Tetragonal Ti4WCo5 from first principles

Ti4WCo5 was modelled from Ti4NbCo5 (P4/mmm) by replacing Nb by W.

The geometry is from PBEsol (our DFT code, 420 eV cutoff) under symmetry constraints. Single-point runs followed with the hybrid HSE06 (our DFT code). Values from the machine-learned potential SevenNet-0 follow a separate relaxation.

Computing times, on virtual CPUs of a shared Intel Xeon server
Method | k-points | One run
PBEsol (our DFT code) | 10×10×2 | 3.5 min on 2 CPUs
r2SCAN (VASP) | 10×10×2 | not given
MS-B86bl (VASP) | 10×10×2 | not given
HSE06 (our DFT code) | 10×10×2 | 2.3 min on 8 CPUs
SevenNet-0 | n/a | under 1 s on 1 CPU
PBEsol+DMFT (w2dynamics) | 12×12×2 | not given
One run is the wall time to compute the 10-atom cell from scratch, at fixed geometry with those k-points, plus any analysis of its bands, orbitals and charges, which differs between methods. DMFT's k-points and times are for primitive cells, which can have fewer atoms, and one run covers its bands and all the iterations of its loop.

A machine-learned potential finds that this structure, once disturbed, distorts and gains at least 6 meV per atom. HSE06 tends to make a metal's bands too wide and its moments too large, so a GGA is often nearer to measurement. The density of states is a broadened average over interpolated bands, and can be 20% or more from the value at the Fermi level itself. The spins were started parallel, and another order may lie lower.

{"space_group": "P4/mmm (No. 123)", "abc_angstrom": [2.831, 2.831, 15.702], "angles": [90, 90, 90], "sites": [["Ti", "2g", 0, 0, 0.2032], ["Ti", "2g", 0, 0, 0.4011], ["Co", "1d", 0.5, 0.5, 0.5], ["Co", "2h", 0.5, 0.5, 0.1109], ["Co", "2h", 0.5, 0.5, 0.2985], ["W", "1a", 0, 0, 0]]}

Formation energy (eV/atom): PBEsol gives −0.287, SevenNet-0 gives −0.296
Spin moment per atom (μB): PBEsol gives 0.02, HSE06 gives 0.56
Volume per atom (Å³): PBEsol gives 12.59, SevenNet-0 gives 13.06
Density of states at E_F (states/eV per atom): PBEsol gives 1.09, HSE06 gives 0.37

It has no band gap in PBEsol, and the states at the Fermi level are mainly Co d and Ti d. It has none in HSE06 either. With 14×14×3 k-points in place of 10×10×2, PBEsol gives a spin moment per atom of 0.08 μB. PBEsol in the program GPAW has no result, as it didn't converge within the allowed steps. Dynamical mean-field theory (PBEsol+DMFT in w2dynamics; U = 7.3 eV and J = 0.88 eV on Co d; U = 3.7 eV and J = 0.57 eV on Ti d) describes the paramagnet at 600 K. Such results depend on U and J. The paramagnet is a Fermi liquid. It has a mass enhancement of 1.5 and no large unscreened d moment.

At 0 K, SevenNet-0 finds almost no stiffness against one strain.